Relaxed structures: SrFBr

In SrFBr, one Br atom in 8 was replaced by S or Te. All runs used one cell of 24 atoms, in which the atoms and the lattice relaxed.

SrFBr (P4/nmm), relaxed in PBEsol (Quantum ESPRESSO):
{"group": "P4/nmm", "origin": 2, "cell": {"a": 4.173, "c": 7.288}, "sites": [["Br", "2c", 0.25, 0.25, 0.6464], ["F", "2a", 0.25, 0.75, 0], ["Sr", "2c", 0.25, 0.25, 0.1856]]}

SrFBr (P4/nmm), relaxed in RPBE (SIESTA):
{"group": "P4/nmm", "origin": 2, "cell": {"a": 4.333, "c": 7.696}, "sites": [["Br", "2c", 0.25, 0.25, 0.6496], ["F", "2a", 0.25, 0.75, 0], ["Sr", "2c", 0.25, 0.25, 0.1822]]}

S substituting for Br in SrFBr (P4/nmm), 1 in 8, spin-polarized, relaxed in r2SCAN (VASP):
{"group": "I4mm", "cell": {"a": 8.406, "c": 14.904}, "sites": [["Br", "2a", 0, 0, 0.8227], ["Br", "4b", 0, 0.5, 0.3242], ["Br", "8c", 0.2433, 0.2433, 0.1764], ["F", "8d", 0, 0.2477, 0.5026], ["F", "8d", 0, 0.2523, 0.997], ["S", "2a", 0, 0, 0.3414], ["Sr", "2a", 0, 0, 0.0828], ["Sr", "2a", 0, 0, 0.5963], ["Sr", "4b", 0, 0.5, 0.0913], ["Sr", "8c", 0.247, 0.247, 0.4054]]}

S substituting for Br in SrFBr (P4/nmm), 1 in 8, spin-polarized, relaxed in PBEsol (Quantum ESPRESSO):
{"group": "I4mm", "cell": {"a": 8.306, "c": 14.677}, "sites": [["Br", "2a", 0, 0, 0.821], ["Br", "4b", 0, 0.5, 0.3224], ["Br", "8c", 0.2426, 0.2426, 0.1782], ["F", "8d", 0, 0.2477, 0.503], ["F", "8d", 0, 0.2526, 0.9969], ["S", "2a", 0, 0, 0.3398], ["Sr", "2a", 0, 0, 0.0832], ["Sr", "2a", 0, 0, 0.5966], ["Sr", "4b", 0, 0.5, 0.092], ["Sr", "8c", 0.2465, 0.2465, 0.4046]]}

S substituting for Br in SrFBr (P4/nmm), 1 in 8, spin-polarized, relaxed in RPBE (SIESTA):
{"group": "I4mm", "cell": {"a": 8.621, "c": 15.547}, "sites": [["Br", "2a", 0, 0, 0.8218], ["Br", "4b", 0, 0.5, 0.3244], ["Br", "8c", 0.2425, 0.2425, 0.1763], ["F", "8d", 0, 0.2481, 0.5031], ["F", "8d", 0, 0.252, 0.9966], ["S", "2a", 0, 0, 0.3449], ["Sr", "2a", 0, 0, 0.0809], ["Sr", "2a", 0, 0, 0.5947], ["Sr", "4b", 0, 0.5, 0.0898], ["Sr", "8c", 0.2468, 0.2468, 0.4064]]}

Te substituting for Br in SrFBr (P4/nmm), 1 in 8, spin-polarized, relaxed in r2SCAN (VASP):
{"group": "I4mm", "cell": {"a": 8.418, "c": 15.449}, "sites": [["Br", "2a", 0, 0, 0.831], ["Br", "4b", 0, 0.5, 0.3275], ["Br", "8c", 0.2448, 0.2448, 0.6713], ["F", "8d", 0, 0.2509, 0.0023], ["F", "8d", 0, 0.2518, 0.4997], ["Sr", "2a", 0, 0, 0.0895], ["Sr", "2a", 0, 0, 0.5871], ["Sr", "4b", 0, 0.5, 0.0919], ["Sr", "8c", 0.2476, 0.2476, 0.9135], ["Te", "2a", 0, 0, 0.3063]]}

Te substituting for Br in SrFBr (P4/nmm), 1 in 8, spin-polarized, relaxed in PBEsol (Quantum ESPRESSO):
{"group": "I4mm", "cell": {"a": 8.327, "c": 15.106}, "sites": [["Br", "2a", 0, 0, 0.8287], ["Br", "4b", 0, 0.5, 0.325], ["Br", "8c", 0.2456, 0.2456, 0.6744], ["F", "8d", 0, 0.2517, 0.5002], ["F", "8d", 0, 0.2517, 0.0018], ["Sr", "2a", 0, 0, 0.0882], ["Sr", "2a", 0, 0, 0.5887], ["Sr", "4b", 0, 0.5, 0.0933], ["Sr", "8c", 0.2482, 0.2482, 0.9119], ["Te", "2a", 0, 0, 0.3045]]}
